Relaxed structures: Cu2ZnGeSe4

In Cu2ZnGeSe4, one Zn atom in 4 was replaced by Hf or Ta. All runs used one cell of 32 atoms, in which the atoms and the lattice relaxed.

Cu2ZnGeSe4 (I-42m), relaxed in vdW-DF3-opt2 (Quantum ESPRESSO):
{"group": "I-42m", "cell": {"a": 5.608, "c": 11.154}, "sites": [["Cu", "4d", 0, 0.5, 0.25], ["Ge", "2b", 0, 0, 0.5], ["Se", "8i", 0.2467, 0.2467, 0.6307], ["Zn", "2a", 0, 0, 0]]}

Hf substituting for Zn in Cu2ZnGeSe4 (I-42m), 1 in 4, relaxed in r2SCAN (VASP):
{"group": "I-4m2", "cell": {"a": 7.995, "c": 22.463}, "sites": [["Cu", "16j", 0.2434, 0.2517, 0.6275], ["Ge", "4e", 0, 0, 0.251], ["Ge", "4f", 0, 0.5, 0.5018], ["Hf", "2a", 0, 0, 0], ["Se", "8i", 0, 0.246, 0.8129], ["Se", "8i", 0, 0.2475, 0.5662], ["Se", "8i", 0, 0.2477, 0.3144], ["Se", "8i", 0, 0.249, 0.069], ["Zn", "2b", 0, 0, 0.5], ["Zn", "2c", 0, 0.5, 0.25], ["Zn", "2d", 0, 0.5, 0.75]]}

Hf substituting for Zn in Cu2ZnGeSe4 (I-42m), 1 in 4, relaxed in PBEsol (VASP):
{"group": "I-4m2", "cell": {"a": 7.968, "c": 22.206}, "sites": [["Cu", "16j", 0.2442, 0.2519, 0.6272], ["Ge", "4e", 0, 0, 0.2511], ["Ge", "4f", 0, 0.5, 0.5016], ["Hf", "2a", 0, 0, 0], ["Se", "8i", 0, 0.2472, 0.5667], ["Se", "8i", 0, 0.2475, 0.8138], ["Se", "8i", 0, 0.2495, 0.3154], ["Se", "8i", 0, 0.2497, 0.0697], ["Zn", "2b", 0, 0, 0.5], ["Zn", "2c", 0, 0.5, 0.25], ["Zn", "2d", 0, 0.5, 0.75]]}

Hf substituting for Zn in Cu2ZnGeSe4 (I-42m), 1 in 4, relaxed in vdW-DF3-opt2 (Quantum ESPRESSO):
{"group": "I-4m2", "cell": {"a": 8.027, "c": 22.382}, "sites": [["Cu", "16j", 0.2435, 0.2518, 0.6275], ["Ge", "4e", 0, 0, 0.2511], ["Ge", "4f", 0, 0.5, 0.5017], ["Hf", "2a", 0, 0, 0], ["Se", "8i", 0, 0.2464, 0.5669], ["Se", "8i", 0, 0.2478, 0.8137], ["Se", "8i", 0, 0.249, 0.0697], ["Se", "8i", 0, 0.25, 0.3153], ["Zn", "2b", 0, 0, 0.5], ["Zn", "2c", 0, 0.5, 0.25], ["Zn", "2d", 0, 0.5, 0.75]]}

Ta substituting for Zn in Cu2ZnGeSe4 (I-42m), 1 in 4, relaxed in r2SCAN (VASP):
{"group": "I-4m2", "cell": {"a": 8.012, "c": 22.304}, "sites": [["Cu", "16j", 0.244, 0.2531, 0.6272], ["Ge", "4e", 0, 0, 0.2524], ["Ge", "4f", 0, 0.5, 0.5001], ["Se", "8i", 0, 0.2376, 0.0674], ["Se", "8i", 0, 0.2449, 0.8124], ["Se", "8i", 0, 0.25, 0.566], ["Se", "8i", 0, 0.2503, 0.3156], ["Ta", "2a", 0, 0, 0], ["Zn", "2b", 0, 0, 0.5], ["Zn", "2c", 0, 0.5, 0.25], ["Zn", "2d", 0, 0.5, 0.75]]}

Ta substituting for Zn in Cu2ZnGeSe4 (I-42m), 1 in 4, relaxed in PBEsol (VASP):
{"group": "I-4m2", "cell": {"a": 7.981, "c": 22.08}, "sites": [["Cu", "16j", 0.2446, 0.2532, 0.627], ["Ge", "4e", 0, 0, 0.2525], ["Ge", "4f", 0, 0.5, 0.0003], ["Se", "8i", 0, 0.2378, 0.0682], ["Se", "8i", 0, 0.2462, 0.8132], ["Se", "8i", 0, 0.2491, 0.5665], ["Se", "8i", 0, 0.2519, 0.3165], ["Ta", "2a", 0, 0, 0], ["Zn", "2b", 0, 0, 0.5], ["Zn", "2c", 0, 0.5, 0.25], ["Zn", "2d", 0, 0.5, 0.75]]}

Ta substituting for Zn in Cu2ZnGeSe4 (I-42m), 1 in 4, relaxed in vdW-DF3-opt2 (Quantum ESPRESSO):
{"group": "I-4m2", "cell": {"a": 8.043, "c": 22.226}, "sites": [["Cu", "16j", 0.2438, 0.2532, 0.6273], ["Ge", "4e", 0, 0, 0.2528], ["Ge", "4f", 0, 0.5, 0.0004], ["Se", "8i", 0, 0.2361, 0.0682], ["Se", "8i", 0, 0.2464, 0.813], ["Se", "8i", 0, 0.2486, 0.5666], ["Se", "8i", 0, 0.2527, 0.3166], ["Ta", "2a", 0, 0, 0], ["Zn", "2b", 0, 0, 0.5], ["Zn", "2c", 0, 0.5, 0.25], ["Zn", "2d", 0, 0.5, 0.75]]}
